Computed properties of Pt2CuAl (Cmmm)

Pt2CuAl was derived from Pt2CuAl (P4/mmm) by relaxing it anew from a structure of space group Cmmm.

Method
The geometry is from r2SCAN (our DFT code, 500 eV cutoff) under symmetry constraints. Single-point runs followed with RPA@r2SCAN (VASP). Values from the hybrid HSE06 (our DFT code) and PBEsol (our DFT code) follow a separate relaxation.

Computing times, on virtual CPUs of a shared Intel Xeon server
Method | k-points | One run
r2SCAN (our DFT code) | 9×9×13 | 80 s on 1 CPU
r2SCAN (VASP) | 9×9×13 | not given
PBEsol (our DFT code) | 9×9×13 | 36 s on 1 CPU
r2SCAN+D3(BJ)-ATM (our DFT code) | 9×9×13 | 56 s on 1 CPU
TM (VASP) | 9×9×13 | not given
HSE06 (our DFT code) | 7×7×11 | 1.8 min on 2 CPUs
RPA@r2SCAN (VASP) | n/a | not given
One run is the wall time to compute the 4-atom cell from scratch, at fixed geometry with those k-points, plus any analysis of its bands, orbitals and charges, which differs between methods. The RPA's time for a cell covers about twenty starts of its program, on the primitive cell and several k-meshes, which count as one run.

The RPA's numerical error is about 5 meV per atom in a crystal with a clear gap and 15 in one without, or at times three times that, so it doesn't resolve smaller differences. HSE06 tends to make a metal's bands too wide and its moments too large, so a GGA is often nearer to measurement. The density of states is a broadened average over interpolated bands, and can be 20% or more from the value at the Fermi level itself.

Structure
The crystal is orthorhombic, Cmmm (No. 65), with a = 5.607 Å, b = 6.916 Å, c = 2.848 Å. Its sites are Al 2d (0, 0, 1/2); Cu 2c (0, 1/2, 1/2); Pt 4e (1/4, 1/4, 0).

Stability
At 0 K, PBEsol finds a vibration that is very soft or unstable, though HSE06 finds no imaginary vibration at the zone centre. In r2SCAN another structure, of space group P4/mmm, lies 39 meV/atom lower. In RPA@r2SCAN (VASP), at the r2SCAN geometry, another structure, of space group P4/mmm, lies 37 meV/atom lower.

Properties
Property | r2SCAN | HSE06 | PBEsol | RPA@r2SCAN
Formation energy (eV/atom) | −0.709 | −0.807 | −0.664 | −0.690
Volume per atom (Å³) | 13.80 | 13.83 | 13.66 | n/a
Bulk modulus (GPa) | n/a | 207 | 219 | n/a
Density of states at E_F (states/eV per atom) | 0.28 | 0.21 | 0.29 | n/a
Shear modulus (GPa) | n/a | 82 | 84 | n/a
Debye temperature from elasticity (K) | n/a | 332 | 334 | n/a

It has no band gap in r2SCAN. It has none in HSE06 either. The machine-learned potential SevenNet-0 has no result, as it relaxes the crystal to another structure. The force field EAM has no result, as it relaxes the crystal to another structure.